MgLu2O4 (Imma)

This crystal was built from MgY2O4 (Imma; itself made from MgIn2O4 by substitution) by replacing Y by Lu.

Method
The geometry is from r2SCAN (our DFT code, 500 eV cutoff) under symmetry constraints. Values from the hybrid HSE06 (our DFT code) follow a separate relaxation.

Computing times, on virtual CPUs of a shared AMD EPYC server
Method | k-points | One run
r2SCAN (our DFT code) | 6×6×6 | 90 s on 1 CPU
r2SCAN+D3(BJ)-ATM (our DFT code) | 6×6×6 | 54 s on 1 CPU
DD-RSH-CAM (VASP) | 3×3×3 | not given
HSE06 (our DFT code) | 3×3×3 | 83 s on 1 CPU
One run is the wall time to compute the 14-atom cell from scratch, at fixed geometry with those k-points, plus any analysis of its bands, orbitals and charges, which differs between methods. One run of DD-RSH-CAM (VASP) leaves out the run for its permittivity. Semilocal runs correct the energies, forces and stresses of HSE06 (our DFT code) for a coarse k-mesh, and a single run's time leaves them out.

For the thermal conductivity, force constants were fitted to randomly displaced supercells, with k-meshes of their own, for the phonons' Boltzmann equation with three-phonon, four-phonon and isotope scattering. The crystal is perfect, ordered and at its 0 K volume, and conduction and scattering by electrons are left out. With r2SCAN or PBEsol, half of about 90 measured crystals came within a fifth and nine in ten within a factor of 2, not counting the softest and most anharmonic, for which no value is given. Heat that tunnels between modes is added, by Wigner's formula. The HSE06 k-mesh is coarse, which can put its gap about 0.05 eV off.

Structure
data_MgLu2O4
_symmetry_space_group_name_H-M 'Imma'
_symmetry_Int_Tables_number 74
_cell_length_a 6.377
_cell_length_b 6.494
_cell_length_c 8.941
_cell_angle_alpha 90
_cell_angle_beta 90
_cell_angle_gamma 90
loop_
_atom_site_label
_atom_site_fract_x
_atom_site_fract_y
_atom_site_fract_z
O1 0 0.0224 0.2539
O2 0.2671 0.25 0.0121
Mg1 0.25 0.25 0.25
Lu1 0 0.75 0.1248
Lu2 0 0 0.5

Properties
Property | Method and value
Band gap (eV) | r2SCAN gives 4.11, HSE06 gives 5.24
Formation energy (eV/atom) | r2SCAN gives −3.488, HSE06 gives −3.313
Volume per atom (Å³) | r2SCAN gives 13.22, HSE06 gives 13.33
Mean lattice thermal conductivity at 300 K (W/(m K)) | r2SCAN gives 9.38

In r2SCAN the gap is indirect; the valence edge is mainly O p and Lu f; the conduction edge is mainly Lu s and O s. The hybrid DD-RSH-CAM in the program VASP disagrees on the band gap, giving 6.83 eV.

Stability
At 0 K, r2SCAN finds no imaginary vibration at the zone centre, though the machine-learned potential PET-OMAD-S finds it unstable, with imaginary vibration at the zone centre (down to 38i cm⁻¹).